Monoclinic ZnMoS4 from first principles

ZnMoS4 was built from ZnMoO4 (P2/c) by replacing O by S.

Method
We optimised the atoms and lattice with plane-wave PBEsol in our DFT code, keeping the symmetry. For comparison we relaxed it with the machine-learned potential PET-MAD-S 1.6 and r2SCAN (VASP).

Computing times, on virtual CPUs of a shared AMD EPYC server
Method | k-points | One run
PBEsol (our DFT code) | 5×4×5 | 59 s on 1 CPU
OFR2 (VASP) | 5×4×5 | not given
r2SCAN (VASP) | 5×4×5 | not given
HSE06 (our DFT code) | 3×3×3 | 92 s on 1 CPU
PET-MAD-S 1.6 | n/a | under 1 s on 1 CPU
One run is the wall time to compute the 12-atom cell from scratch, at fixed geometry with those k-points, plus any analysis of its bands, orbitals and charges, which differs between methods.

The formation energy's elemental references include the S8 molecule.

Structure
data_ZnMoS4
_symmetry_space_group_name_H-M 'P2/c'
_symmetry_Int_Tables_number 13
_cell_length_a 5.496
_cell_length_b 7.735
_cell_length_c 5.677
_cell_angle_alpha 90
_cell_angle_beta 95.37
_cell_angle_gamma 90
loop_
_atom_site_label
_atom_site_fract_x
_atom_site_fract_y
_atom_site_fract_z
S1 0.2256 0.1382 0.0794
S2 0.2767 0.5803 0.0549
Zn1 0 0.7425 0.25
Mo1 0.5 0.3189 0.25

Zn has 4 S at 2.33 to 2.34 Å; Mo has 6 S at 2.21 to 2.56 Å.

Stability
At 0 K, PBEsol finds a vibration that is very soft or unstable.

Properties
Property | PBEsol | PET-MAD-S 1.6 | r2SCAN
Formation energy (eV/atom) | −0.385 | n/a | −0.466
Volume per atom (Å³) | 20.03 | 21.20 | 21.34
Bulk modulus (GPa) | 25 | 28 | n/a
Shear modulus (GPa) | 14 | 15 | n/a
Debye temperature from elasticity (K) | 230 | 237 | n/a
Highest TO phonon at Γ (cm⁻¹) | 438 | 452 | n/a

It has no band gap in PBEsol. PBEsol in the program Quantum ESPRESSO has no result, as it relaxes the crystal to another structure. Local-orbital LDA in the program SIESTA has no result, as its relaxation didn't settle in 14 steps.